Relaxed structures: ScTaO4

In ScTaO4, every Sc atom was replaced by Y or La. Each began in the structure of ScTaO4, and the atoms and the lattice relaxed within its symmetry.

YTaO4 (C2/m), relaxed in PBEsol (VASP):
{"group": "C2/m", "cell": {"a": 13.45, "b": 3.964, "c": 7.093, "beta": 106.46}, "sites": [["O", "4i", 0.0502, 0, 0.8715], ["O", "4i", 0.122, 0.5, 0.1869], ["O", "4i", 0.1327, 0, 0.4692], ["O", "4i", 0.2406, 0, 0.1404], ["Ta", "4i", 0.0985, 0, 0.1993], ["Y", "4i", 0.1945, 0, 0.7834]]}

LaTaO4 (C2/m), relaxed in PBEsol (VASP):
{"group": "C2/m", "cell": {"a": 13.955, "b": 3.998, "c": 7.374, "beta": 105.67}, "sites": [["La", "4i", 0.1918, 0, 0.7668], ["O", "4i", 0.0481, 0, 0.8739], ["O", "4i", 0.1147, 0.5, 0.1747], ["O", "4i", 0.1325, 0, 0.4454], ["O", "4i", 0.2326, 0, 0.1328], ["Ta", "4i", 0.0952, 0, 0.1846]]}

YTaO4 (C2/m), held on the lattice of ScTaO4, relaxed in PBEsol (VASP):
{"group": "C2/m", "cell": {"a": 12.878, "b": 3.901, "c": 6.816, "beta": 107.18}, "sites": [["O", "4i", 0.054, 0, 0.8803], ["O", "4i", 0.1133, 0, 0.4768], ["O", "4i", 0.1232, 0.5, 0.1993], ["O", "4i", 0.2446, 0, 0.1475], ["Ta", "4i", 0.0992, 0, 0.2041], ["Y", "4i", 0.194, 0, 0.7834]]}
